Relaxed structures: CdSe

A uniaxial stress strained CdSe along [001]. Positive strain is tensile. The atoms and the rest of the lattice relaxed, so that the only stress is the imposed one.

CdSe (F-43m), relaxed in rSCAN (GPAW):
{"group": "F-43m", "cell": {"a": 6.126}, "sites": [["Cd", "4a", 0, 0, 0], ["Se", "4d", 0.25, 0.25, 0.75]]}

CdSe (F-43m), -0.8% uniaxial strain along [001], relaxed in PBEsol (Quantum ESPRESSO):
{"group": "I-4m2", "cell": {"a": 4.321, "c": 6.041}, "sites": [["Cd", "2a", 0, 0, 0], ["Se", "2c", 0, 0.5, 0.25]]}

CdSe (F-43m), -0.8% uniaxial strain along [001], relaxed in PW91 (VASP):
{"group": "I-4m2", "cell": {"a": 4.397, "c": 6.149}, "sites": [["Cd", "2a", 0, 0, 0], ["Se", "2c", 0, 0.5, 0.25]]}

CdSe (F-43m), -0.8% uniaxial strain along [001], relaxed in rSCAN (GPAW):
{"group": "I-4m2", "cell": {"a": 4.346, "c": 6.077}, "sites": [["Cd", "2a", 0, 0, 0], ["Se", "2c", 0, 0.5, 0.25]]}

CdSe (F-43m), -0.8% uniaxial strain along [001], relaxed in LDA (SIESTA):
{"group": "I-4m2", "cell": {"a": 4.296, "c": 6.006}, "sites": [["Cd", "2a", 0, 0, 0], ["Se", "2c", 0, 0.5, 0.25]]}

CdSe (F-43m), -1.6% uniaxial strain along [001], relaxed in PBEsol (Quantum ESPRESSO):
{"group": "I-4m2", "cell": {"a": 4.335, "c": 5.992}, "sites": [["Cd", "2a", 0, 0, 0], ["Se", "2c", 0, 0.5, 0.25]]}

CdSe (F-43m), -1.6% uniaxial strain along [001], relaxed in PW91 (VASP):
{"group": "I-4m2", "cell": {"a": 4.412, "c": 6.1}, "sites": [["Cd", "2a", 0, 0, 0], ["Se", "2c", 0, 0.5, 0.25]]}

CdSe (F-43m), -1.6% uniaxial strain along [001], relaxed in rSCAN (GPAW):
{"group": "I-4m2", "cell": {"a": 4.361, "c": 6.028}, "sites": [["Cd", "2a", 0, 0, 0], ["Se", "2d", 0, 0.5, 0.75]]}

CdSe (F-43m), -1.6% uniaxial strain along [001], relaxed in LDA (SIESTA):
{"group": "I-4m2", "cell": {"a": 4.311, "c": 5.958}, "sites": [["Cd", "2a", 0, 0, 0], ["Se", "2c", 0, 0.5, 0.25]]}

CdSe (F-43m), -2.4% uniaxial strain along [001], relaxed in PBEsol (Quantum ESPRESSO):
{"group": "I-4m2", "cell": {"a": 4.349, "c": 5.944}, "sites": [["Cd", "2a", 0, 0, 0], ["Se", "2c", 0, 0.5, 0.25]]}

CdSe (F-43m), -2.4% uniaxial strain along [001], relaxed in PW91 (VASP):
{"group": "I-4m2", "cell": {"a": 4.427, "c": 6.05}, "sites": [["Cd", "2a", 0, 0, 0], ["Se", "2d", 0, 0.5, 0.75]]}

CdSe (F-43m), -2.4% uniaxial strain along [001], relaxed in rSCAN (GPAW):
{"group": "I-4m2", "cell": {"a": 4.376, "c": 5.979}, "sites": [["Cd", "2a", 0, 0, 0], ["Se", "2c", 0, 0.5, 0.25]]}

CdSe (F-43m), -2.4% uniaxial strain along [001], relaxed in LDA (SIESTA):
{"group": "I-4m2", "cell": {"a": 4.325, "c": 5.909}, "sites": [["Cd", "2a", 0, 0, 0], ["Se", "2c", 0, 0.5, 0.25]]}

CdSe (F-43m), -2.4% uniaxial strain along [001], other dimensions held, relaxed in PBEsol (Quantum ESPRESSO):
{"group": "I-4m2", "cell": {"a": 4.306, "c": 5.944}, "sites": [["Cd", "2a", 0, 0, 0], ["Se", "2c", 0, 0.5, 0.25]]}

CdSe (F-43m), -2.4% uniaxial strain along [001], other dimensions held, relaxed in PW91 (VASP):
{"group": "I-4m2", "cell": {"a": 4.383, "c": 6.05}, "sites": [["Cd", "2a", 0, 0, 0], ["Se", "2c", 0, 0.5, 0.25]]}

CdSe (F-43m), -2.4% uniaxial strain along [001], other dimensions held, relaxed in rSCAN (GPAW):
{"group": "I-4m2", "cell": {"a": 4.332, "c": 5.979}, "sites": [["Cd", "2a", 0, 0, 0], ["Se", "2c", 0, 0.5, 0.25]]}

CdSe (F-43m), -2.4% uniaxial strain along [001], other dimensions held, relaxed in LDA (SIESTA):
{"group": "I-4m2", "cell": {"a": 4.281, "c": 5.909}, "sites": [["Cd", "2a", 0, 0, 0], ["Se", "2c", 0, 0.5, 0.25]]}
